Ag3CuAl2 (P3m1)

The starting structure is that of Ag (P6_3/mmc), with 1/6 of the Ag replaced by Cu and 1/3 of the Ag replaced by Al in one ordered arrangement.

Method
r2SCAN: meta-GGA DFT (our DFT code), gave the structure
PBEsol: plane-wave DFT (our DFT code), relaxed for itself

Computing times, on virtual CPUs of a shared Intel Xeon server
Method | k-points | One run
r2SCAN (our DFT code) | 14×14×3 | 1.9 min on 1 CPU
PBEsol (our DFT code) | 14×14×3 | 75 s on 1 CPU
r2SCAN-L (VASP) | 14×14×3 | not given
r2SCAN+SOC (our DFT code) | 14×14×3 | 2.1 min on 2 CPUs
HSE06 (our DFT code) | 11×11×3 | 1.9 min on 4 CPUs
HSE12s+SOC (our DFT code) | 11×11×3 | 3.2 min on 16 CPUs
One run is the wall time to compute the 6-atom cell from scratch, at fixed geometry with those k-points, plus any analysis of its bands, orbitals and charges, which differs between methods.

The plasma energy is the unscreened one, from the bands' slopes on the Fermi surface, which was sampled on a fine grid of its own, and not on the k-mesh. It is not the plasmon's energy, which is shifted by transitions between bands. Among metals that have been measured, Drude fits to optical data mostly come within 10% of such values for simple and noble metals. They are up to about 40% lower for transition metals and their compounds, and lower still for strongly correlated ones. The mean over directions is a root mean square. The resistivity is only the part that phonons cause in a perfect, ordered crystal, by the Boltzmann equation with harmonic phonons and no thermal expansion. In tests, half of 74 compounds measured 1.1 to 2 times r2SCAN's value, or 1.2 to 2.1 times PBEsol's, in part from their defects. A quarter measured more, carbides often several times as much, and a few about a third less than was computed. The mean over directions is the inverse of the mean conductivity, and is near a polycrystal's value.

Structure
The crystal is trigonal (P3m1). Its primitive cell in extended XYZ format, in Å:
6
Lattice="2.8617 0 0 -1.4308 2.4783 0 0 0 13.4385" pbc="T T T"
Al 1.431 0.826 5.636
Al 0 0 7.886
Cu 0 0 12.287
Ag 1.431 0.826 0.971
Ag 0 0 3.398
Ag 1.431 0.826 10.137

Properties
Property | r2SCAN | PBEsol
Formation energy (eV/atom) | 0.057 | 0.030
Volume per atom (Å³) | 15.88 | 15.60
Resistivity from phonons at 300 K (mean over directions), in μΩ cm | 10.3 | 8.3
Drude plasma energy (mean over directions), in eV | 6.46 | 6.58

It has no band gap in r2SCAN. It has none in HSE06 or HSE12s+SOC either.

Stability
At 0 K, r2SCAN finds no imaginary vibration in a supercell of 300 atoms. In r2SCAN it is unstable against its elements.